Computed properties of TeMoO6 (P4mm)

TeMoO6 was derived from WMoO6 (P4mm; itself made from WO3 by substitution) by replacing W by Te.

The geometry is from PBE (our DFT code, 420 eV cutoff) under symmetry constraints. Single-point runs followed with the hybrid HSE06 (VASP). Values from the machine-learned potential MACE-MPA-0 follow a separate relaxation.

Computing times, on virtual CPUs of a shared Intel Xeon (Granite Rapids) server
Method | k-points | One run
PBE (our DFT code) | 5×5×6 | 30 s on 1 CPU
r2SCAN (VASP) | 5×5×6 | not given
HSE06 (VASP) | 3×3×3 | not given
MACE-MPA-0 | n/a | under 1 s on 1 CPU
One run is the wall time to compute the 8-atom cell from scratch, at fixed geometry with those k-points, plus any analysis of its bands, orbitals and charges, which differs between methods.

A machine-learned potential finds that this structure, once disturbed, distorts and gains at least 47 meV per atom. Spin-orbit coupling is left out of the properties listed below, though the crystal holds Te.

The crystal is tetragonal (P4mm). Its primitive cell in extended XYZ format, in Å:
8
Lattice="5.3697 0 0 0 5.3697 0 0 0 3.8929" pbc="T T T"
O 2.685 2.685 1.965
O 0 0 1.97
O 1.353 4.016 0.036
O 1.353 1.353 0.036
O 4.016 1.353 0.036
O 4.016 4.016 0.036
Mo 2.685 2.685 3.682
Te 0 0 0.026

Te has 6 O at 1.91 to 1.95 Å; Mo has 6 O at 1.72 to 2.18 Å.

Property | Method and value
Band gap (eV) | PBE gives 0.17, HSE06 gives 1.29
Formation energy (eV/atom) | PBE gives −1.269
Volume per atom (Å³) | PBE gives 14.03, MACE-MPA-0 gives 14.22
Bulk modulus (GPa) | PBE gives 159, MACE-MPA-0 gives 149
Shear modulus (GPa) | PBE gives 103, MACE-MPA-0 gives 90

In Quantum ESPRESSO, PBE gives a band gap of 0.00 eV, a formation energy of −1.120 eV/atom and a volume per atom of 14.68 Å³. G0W0@PBE in the program VASP has no result, as it needs a gap in the underlying bands, and they have none.

At 0 K, PBE finds it unstable, with imaginary vibration at the zone centre (down to 107i cm⁻¹).